Relaxed structures: WO3

In WO3, one W atom in 8 was replaced by Mn, Ag or Cd. All runs used one cell of 32 atoms, in which the atoms and the lattice relaxed.

WO3 (P4/ncc), relaxed in PBEsol:
{"group": "P4/ncc", "origin": 2, "cell": {"a": 5.249, "c": 7.871}, "sites": [["O", "4c", 0.25, 0.25, 0.0059], ["O", "8f", 0.04, 0.54, 0.25], ["W", "4c", 0.25, 0.25, 0.283]]}

Ag substituting for W in WO3 (P4/ncc), 1 in 8, relaxed in PBEsol:
{"group": "I4", "cell": {"a": 7.495, "c": 15.361}, "sites": [["Ag", "2a", 0, 0, 0.8803], ["O", "2a", 0, 0, 0.0074], ["O", "2a", 0, 0, 0.2502], ["O", "2a", 0, 0, 0.5005], ["O", "2a", 0, 0, 0.7513], ["O", "4b", 0, 0.5, 0.2471], ["O", "4b", 0, 0.5, 0.4988], ["O", "8c", 0.0372, 0.7507, 0.6237], ["O", "8c", 0.0375, 0.748, 0.1276], ["O", "8c", 0.0449, 0.2492, 0.374], ["O", "8c", 0.059, 0.2602, 0.8775], ["W", "2a", 0, 0, 0.1291], ["W", "2a", 0, 0, 0.3829], ["W", "2a", 0, 0, 0.6352], ["W", "4b", 0, 0.5, 0.1154], ["W", "4b", 0, 0.5, 0.3649]]}

Ag substituting for W in WO3 (P4/ncc), 1 in 8, relaxed in r2SCAN:
{"group": "I4", "cell": {"a": 7.447, "c": 15.488}, "sites": [["Ag", "2a", 0, 0, 0.882], ["O", "2a", 0, 0, 0.0075], ["O", "2a", 0, 0, 0.2484], ["O", "2a", 0, 0, 0.5008], ["O", "2a", 0, 0, 0.7526], ["O", "4b", 0, 0.5, 0.2468], ["O", "4b", 0, 0.5, 0.4986], ["O", "8c", 0.0438, 0.751, 0.6245], ["O", "8c", 0.0446, 0.7478, 0.1264], ["O", "8c", 0.0492, 0.2489, 0.3734], ["O", "8c", 0.0638, 0.2606, 0.8788], ["W", "2a", 0, 0, 0.1315], ["W", "2a", 0, 0, 0.3866], ["W", "2a", 0, 0, 0.6386], ["W", "4b", 0, 0.5, 0.1125], ["W", "4b", 0, 0.5, 0.3621]]}

Cd substituting for W in WO3 (P4/ncc), 1 in 8, spin-polarized, relaxed in PBEsol:
32
Lattice="-5.3803 5.4115 -0.0174 -5.4572 -5.4884 0.0012 5.4304 0.0251 7.6654" pbc="T T T"
O -5.503 2.617 0.019
O -2.875 -0.058 0.068
O -6.141 1.086 1.465
O -7.028 -1.931 1.747
O -1.709 -1.53 1.907
Cd -8.019 -0.062 1.854
W -2.747 0.231 1.888
O -1.252 1.246 1.871
O -4.393 4.245 1.903
O -3.941 -3.801 1.987
W -5.274 -2.623 2.012
O -4.389 -1.079 2.001
O -3.951 1.596 1.97
W -5.543 2.948 2.027
O -0.214 -2.79 3.84
O -2.73 -0.056 3.766
O -0.03 2.755 3.881
O -7.921 0.002 3.978
O -4.074 1.286 5.565
O -1.352 1.263 5.632
O -4.116 -1.508 5.742
O -1.371 -1.468 5.715
O 1.378 -1.383 5.657
W -2.776 -0.303 5.701
W 0.201 -2.715 5.839
W 2.954 0.039 5.753
O 1.355 1.308 5.792
W -0.044 2.457 5.769
O -1.301 4.016 5.896
O -1.33 -4.115 5.991
O -2.748 0.133 7.416
O 0.18 -2.699 7.654
